Monoclinic Fe2Ni3Pd4 from first principles

This crystal was built from Fe2Co3Pt4 (C2/m) by replacing Pt by Pd, then replacing Co by Ni.

Structure relaxed by PBEsol in a DFT program. Also run on that structure: the hybrid HSE06. Relaxed separately: the machine-learned potential PET-OMat-S and r2SCAN.

Computing times, on virtual CPUs of a shared Intel Xeon server
Method | k-points | One run
PBEsol | 9×9×4 | 2.8 min on 2 CPUs
r2SCAN | 9×9×4 | 2.2 min on 2 CPUs
HSE06 | 9×9×4 | 4.8 min on 16 CPUs
HISS | 9×9×4 | 3.6 min on 16 CPUs
PET-OMat-S | n/a | under 1 s on 1 CPU
PBEsol+DMFT (w2dynamics) | 10×10×4 | not given
One run is the wall time to compute the 9-atom cell from scratch, at fixed geometry with those k-points, plus any analysis of its bands, orbitals and charges, which differs between methods. DMFT's k-points and times are for primitive cells, which can have fewer atoms, and one run covers its bands and all the iterations of its loop.

HSE06 tends to make a metal's bands too wide and its moments too large, so a GGA is often nearer to measurement. The density of states is a broadened average over interpolated bands, and can be 20% or more from the value at the Fermi level itself. Bulk Fe2Ni3Pd4 was computed with parallel spins. At its relaxed geometry under PBEsol, the lower of two antiparallel starts ends about 30 meV per magnetic atom higher, and no other order was tried.

Formation energy (eV/atom): PBEsol gives −0.027, PET-OMat-S gives −0.052, r2SCAN gives −0.077
Spin moment per atom (μB): PBEsol gives 1.01, HSE06 gives 1.19, r2SCAN gives 1.12
Volume per atom (Å³): PBEsol gives 12.64, PET-OMat-S gives 13.16, r2SCAN gives 13.00
Bulk modulus (GPa): PET-OMat-S gives 128
Density of states at E_F (states/eV per atom): PBEsol gives 1.01, HSE06 gives 0.33, r2SCAN gives 0.75

It has no band gap in PBEsol, and the states at the Fermi level are mainly Ni d and Pd d. It has none in HSE06 or HISS either. The force field EAM disagrees on the bulk modulus, giving 162 GPa. Dynamical mean-field theory (PBEsol+DMFT in w2dynamics; U = 6.6 eV and J = 0.82 eV on Fe d; U = 8.5 eV and J = 0.93 eV on Ni d; U = 5.1 eV and J = 0.7 eV on Pd d) describes the paramagnet at 600 K. Such results depend on U and J. The paramagnet is a bad metal, in which d electrons of Fe scatter too strongly to form quasiparticles, so it has no mass enhancement. It has unscreened d moments of up to 2.8 μB.

At 0 K, PET-OMat-S finds no imaginary vibration in a supercell of 72 atoms.

{"space_group": "C2/m (No. 12)", "abc_angstrom": [8.166, 3.741, 7.781], "angles": [90, 106.82, 90], "sites": [["Fe", "4i", 0.672, 0, 0.2299], ["Ni", "2a", 0, 0, 0], ["Ni", "4i", 0.3327, 0, 0.4511], ["Pd", "4i", 0.0074, 0, 0.3345], ["Pd", "4i", 0.3351, 0, 0.1116]]}